Relaxed structures: Fe3Si

In Fe3Si, every Fe atom was replaced by Co or Ru. Each began in the structure of Fe3Si, and the atoms and the lattice relaxed within its symmetry.

Fe3Si (Fm-3m), spin-polarized, relaxed in LAK (VASP):
{"group": "Fm-3m", "cell": {"a": 5.755}, "sites": [["Fe", "4a", 0, 0, 0], ["Fe", "8c", 0.25, 0.25, 0.25], ["Si", "4b", 0, 0, 0.5]]}

Co3Si (Fm-3m), spin-polarized, relaxed in r2SCAN (our DFT code):
{"group": "Fm-3m", "cell": {"a": 5.541}, "sites": [["Co", "4a", 0, 0, 0], ["Co", "8c", 0.25, 0.25, 0.25], ["Si", "4b", 0, 0, 0.5]]}

Co3Si (Fm-3m), spin-polarized, relaxed in LAK (VASP):
{"group": "Fm-3m", "cell": {"a": 5.639}, "sites": [["Co", "4a", 0, 0, 0], ["Co", "8c", 0.25, 0.25, 0.25], ["Si", "4b", 0, 0, 0.5]]}

Ru3Si (Fm-3m), spin-polarized, unstable to distortion according to a learned potential, relaxed in AM05 (VASP):
{"group": "Fm-3m", "cell": {"a": 5.947}, "sites": [["Ru", "4a", 0, 0, 0], ["Ru", "8c", 0.25, 0.25, 0.25], ["Si", "4b", 0, 0, 0.5]]}

Ru3Si (Fm-3m), spin-polarized, unstable to distortion according to a learned potential, relaxed in LAK (VASP):
{"group": "Fm-3m", "cell": {"a": 6.107}, "sites": [["Ru", "4a", 0, 0, 0], ["Ru", "8c", 0.25, 0.25, 0.25], ["Si", "4b", 0, 0, 0.5]]}

Ru3Si (Fm-3m), held on the lattice of Fe3Si, relaxed in r2SCAN (our DFT code):
{"group": "Fm-3m", "cell": {"a": 5.624}, "sites": [["Ru", "4a", 0, 0, 0], ["Ru", "8c", 0.25, 0.25, 0.25], ["Si", "4b", 0, 0, 0.5]]}

Ru3Si (Fm-3m), held on the lattice of Fe3Si, relaxed in LAK (VASP):
{"group": "Fm-3m", "cell": {"a": 5.755}, "sites": [["Ru", "4a", 0, 0, 0], ["Ru", "8c", 0.25, 0.25, 0.25], ["Si", "4b", 0, 0, 0.5]]}

Ru3Si (Fm-3m), held on the lattice of Fe3Si, relaxed in HSE06 (our DFT code):
{"group": "Fm-3m", "cell": {"a": 5.755}, "sites": [["Ru", "4a", 0, 0, 0], ["Ru", "8c", 0.25, 0.25, 0.25], ["Si", "4b", 0, 0, 0.5]]}
